Relaxed structures: Sr3Hf2SnO9

Shear strain was applied to Sr3Hf2SnO9 between [110] and [001]. The strain is the decrease of the right angle between them, in hundredths of a radian. Only the atoms relaxed in the strained cells.

Sr3Hf2SnO9 (P4/mmm), +1.8% shear strain between [110] and [001], relaxed in PBE (VASP):
{"group": "C2/m", "cell": {"a": 5.85, "b": 5.85, "c": 12.347, "beta": 91.03}, "sites": [["Hf", "4i", 0.0004, 0, 0.167], ["O", "2a", 0, 0, 0], ["O", "4f", 0.25, 0.25, 0.5], ["O", "4i", 0.0001, 0, 0.3344], ["O", "8j", 0.2495, 0.2502, 0.8335], ["Sn", "2c", 0, 0, 0.5], ["Sr", "2b", 0, 0.5, 0], ["Sr", "4i", 0.0002, 0.5, 0.3359]]}

Sr3Hf2SnO9 (P4/mmm), +3.6% shear strain between [110] and [001], relaxed in PBE (VASP):
{"group": "C2/m", "cell": {"a": 5.851, "b": 5.85, "c": 12.349, "beta": 92.06}, "sites": [["Hf", "4i", 0.0007, 0, 0.167], ["O", "2a", 0, 0, 0], ["O", "4f", 0.25, 0.25, 0.5], ["O", "4i", 0.0002, 0, 0.3344], ["O", "8j", 0.2491, 0.2503, 0.8335], ["Sn", "2c", 0, 0, 0.5], ["Sr", "2b", 0, 0.5, 0], ["Sr", "4i", 0.0004, 0.5, 0.3358]]}

Sr3Hf2SnO9 (P4/mmm), +5.4% shear strain between [110] and [001], relaxed in PBE (VASP):
{"group": "C2/m", "cell": {"a": 5.852, "b": 5.85, "c": 12.351, "beta": 93.09}, "sites": [["Hf", "4i", 0.001, 0, 0.167], ["O", "2a", 0, 0, 0], ["O", "4f", 0.25, 0.25, 0.5], ["O", "4i", 0.0003, 0, 0.3343], ["O", "8j", 0.2487, 0.2504, 0.8335], ["Sn", "2c", 0, 0, 0.5], ["Sr", "2b", 0, 0.5, 0], ["Sr", "4i", 0.0007, 0.5, 0.3358]]}
